Relaxed structures: GaAl2N3

Hydrostatic pressure was applied to GaAl2N3. The atoms and the lattice relaxed at each pressure.

GaAl2N3 (Imm2), relaxed in BEEF-vdW (VASP):
{"group": "Imm2", "cell": {"a": 3.152, "b": 9.456, "c": 4.453}, "sites": [["Al", "4d", 0, 0.1677, 0.0003], ["Ga", "2b", 0, 0.5, 0.9996], ["N", "2a", 0, 0, 0.7652], ["N", "4d", 0, 0.3284, 0.7423]]}

GaAl2N3 (Imm2), at 3 GPa, relaxed in r2SCAN (VASP):
{"group": "Imm2", "cell": {"a": 3.107, "b": 9.32, "c": 4.389}, "sites": [["Al", "4d", 0, 0.1676, 0.0003], ["Ga", "2b", 0, 0.5, 0.9995], ["N", "2a", 0, 0, 0.7639], ["N", "4d", 0, 0.3289, 0.743]]}

GaAl2N3 (Imm2), at 3 GPa, relaxed in PBEsol (VASP):
{"group": "Imm2", "cell": {"a": 3.11, "b": 9.325, "c": 4.391}, "sites": [["Al", "4d", 0, 0.1675, 0.9997], ["Ga", "2b", 0, 0.5, 0.0003], ["N", "2a", 0, 0, 0.238], ["N", "4d", 0, 0.3295, 0.2562]]}

GaAl2N3 (Imm2), at 3 GPa, relaxed in BEEF-vdW (VASP):
{"group": "Imm2", "cell": {"a": 3.136, "b": 9.407, "c": 4.43}, "sites": [["Al", "4d", 0, 0.1677, 0.9997], ["Ga", "2b", 0, 0.5, 0.0005], ["N", "2a", 0, 0, 0.2348], ["N", "4d", 0, 0.3285, 0.2577]]}

GaAl2N3 (Imm2), at 6 GPa, relaxed in r2SCAN (VASP):
{"group": "Imm2", "cell": {"a": 3.093, "b": 9.278, "c": 4.369}, "sites": [["Al", "4d", 0, 0.1676, 0.9997], ["Ga", "2b", 0, 0.5, 0.0006], ["N", "2a", 0, 0, 0.2361], ["N", "4d", 0, 0.3289, 0.257]]}

GaAl2N3 (Imm2), at 6 GPa, relaxed in PBEsol (VASP):
{"group": "Imm2", "cell": {"a": 3.096, "b": 9.282, "c": 4.37}, "sites": [["Al", "4d", 0, 0.1675, 0.9996], ["Ga", "2b", 0, 0.5, 0.0004], ["N", "2a", 0, 0, 0.238], ["N", "4d", 0, 0.3295, 0.2562]]}

GaAl2N3 (Imm2), at 6 GPa, relaxed in BEEF-vdW (VASP):
{"group": "Imm2", "cell": {"a": 3.12, "b": 9.361, "c": 4.407}, "sites": [["Al", "4d", 0, 0.1677, 0.0004], ["Ga", "2b", 0, 0.5, 0.9995], ["N", "2a", 0, 0, 0.7652], ["N", "4d", 0, 0.3285, 0.7423]]}

GaAl2N3 (Imm2), at 9 GPa, relaxed in r2SCAN (VASP):
{"group": "Imm2", "cell": {"a": 3.08, "b": 9.239, "c": 4.351}, "sites": [["Al", "4d", 0, 0.1676, 0.0004], ["Ga", "2b", 0, 0.5, 0.9994], ["N", "2a", 0, 0, 0.7639], ["N", "4d", 0, 0.3289, 0.743]]}

GaAl2N3 (Imm2), at 9 GPa, relaxed in PBEsol (VASP):
{"group": "Imm2", "cell": {"a": 3.082, "b": 9.242, "c": 4.35}, "sites": [["Al", "4d", 0, 0.1676, 0.0004], ["Ga", "2b", 0, 0.5, 0.9996], ["N", "2a", 0, 0, 0.7621], ["N", "4d", 0, 0.3295, 0.7438]]}

GaAl2N3 (Imm2), at 9 GPa, relaxed in BEEF-vdW (VASP):
{"group": "Imm2", "cell": {"a": 3.106, "b": 9.317, "c": 4.386}, "sites": [["Al", "4d", 0, 0.1678, 0.9996], ["Ga", "2b", 0, 0.5, 0.0005], ["N", "2a", 0, 0, 0.2349], ["N", "4d", 0, 0.3285, 0.2577]]}

GaAl2N3 (Imm2), at 12 GPa, relaxed in r2SCAN (VASP):
{"group": "Imm2", "cell": {"a": 3.068, "b": 9.201, "c": 4.333}, "sites": [["Al", "4d", 0, 0.1677, 0.9996], ["Ga", "2b", 0, 0.5, 0.0006], ["N", "2a", 0, 0, 0.236], ["N", "4d", 0, 0.3289, 0.2571]]}

GaAl2N3 (Imm2), at 12 GPa, relaxed in PBEsol (VASP):
{"group": "Imm2", "cell": {"a": 3.07, "b": 9.203, "c": 4.332}, "sites": [["Al", "4d", 0, 0.1676, 0.0004], ["Ga", "2b", 0, 0.5, 0.9996], ["N", "2a", 0, 0, 0.7621], ["N", "4d", 0, 0.3295, 0.7438]]}

GaAl2N3 (Imm2), at 12 GPa, relaxed in BEEF-vdW (VASP):
{"group": "Imm2", "cell": {"a": 3.093, "b": 9.276, "c": 4.367}, "sites": [["Al", "4d", 0, 0.1678, 0.9996], ["Ga", "2b", 0, 0.5, 0.0005], ["N", "2a", 0, 0, 0.2349], ["N", "4d", 0, 0.3285, 0.2577]]}
